Relaxed structures: AgSe

A uniaxial stress strained AgSe along [001]. Positive strain is tensile. The atoms and the rest of the lattice relaxed, so that the only stress is the imposed one.

AgSe (I4/m), relaxed in r2SCAN (VASP):
{"group": "I4/m", "cell": {"a": 8.719, "c": 5.229}, "sites": [["Ag", "8h", 0.0802, 0.2877, 0], ["Se", "8h", 0.1393, 0.2971, 0.5]]}

AgSe (I4/m), -2.4% uniaxial strain along [001], relaxed in r2SCAN (VASP):
{"group": "I4/m", "cell": {"a": 8.8, "c": 5.104}, "sites": [["Ag", "8h", 0.0775, 0.2867, 0], ["Se", "8h", 0.1423, 0.2964, 0.5]]}

AgSe (I4/m), -2.4% uniaxial strain along [001], relaxed in PBEsol (VASP):
{"group": "I4/m", "cell": {"a": 8.678, "c": 5.038}, "sites": [["Ag", "8h", 0.0737, 0.2877, 0], ["Se", "8h", 0.1436, 0.2917, 0.5]]}

AgSe (I4/m), -1.2% uniaxial strain along [001], relaxed in r2SCAN (VASP):
{"group": "I4/m", "cell": {"a": 8.758, "c": 5.166}, "sites": [["Ag", "8h", 0.0788, 0.2873, 0], ["Se", "8h", 0.1408, 0.2965, 0.5]]}

AgSe (I4/m), -1.2% uniaxial strain along [001], relaxed in PBEsol (VASP):
{"group": "I4/m", "cell": {"a": 8.632, "c": 5.099}, "sites": [["Ag", "8h", 0.0749, 0.2882, 0], ["Se", "8h", 0.142, 0.2917, 0.5]]}

AgSe (I4/m), +1.2% uniaxial strain along [001], relaxed in r2SCAN (VASP):
{"group": "I4/m", "cell": {"a": 8.684, "c": 5.292}, "sites": [["Ag", "8h", 0.0816, 0.2881, 0], ["Se", "8h", 0.1379, 0.2978, 0.5]]}

AgSe (I4/m), +1.2% uniaxial strain along [001], relaxed in PBEsol (VASP):
{"group": "I4/m", "cell": {"a": 8.552, "c": 5.223}, "sites": [["Ag", "8h", 0.0776, 0.289, 0], ["Se", "8h", 0.1387, 0.2926, 0.5]]}

AgSe (I4/m), +2.4% uniaxial strain along [001], relaxed in r2SCAN (VASP):
{"group": "I4/m", "cell": {"a": 8.651, "c": 5.355}, "sites": [["Ag", "8h", 0.0826, 0.2886, 0], ["Se", "8h", 0.1366, 0.2983, 0.5]]}

AgSe (I4/m), +2.4% uniaxial strain along [001], relaxed in PBEsol (VASP):
{"group": "I4/m", "cell": {"a": 8.514, "c": 5.285}, "sites": [["Ag", "8h", 0.0791, 0.2894, 0], ["Se", "8h", 0.1368, 0.2933, 0.5]]}

AgSe (I4/m), +2.4% uniaxial strain along [001], other dimensions held, relaxed in r2SCAN (VASP):
{"group": "I4/m", "cell": {"a": 8.719, "c": 5.355}, "sites": [["Ag", "8h", 0.084, 0.2893, 0], ["Se", "8h", 0.138, 0.3009, 0.5]]}

AgSe (I4/m), +2.4% uniaxial strain along [001], other dimensions held, relaxed in PBEsol (VASP):
{"group": "I4/m", "cell": {"a": 8.592, "c": 5.285}, "sites": [["Ag", "8h", 0.0812, 0.29, 0], ["Se", "8h", 0.1383, 0.2971, 0.5]]}
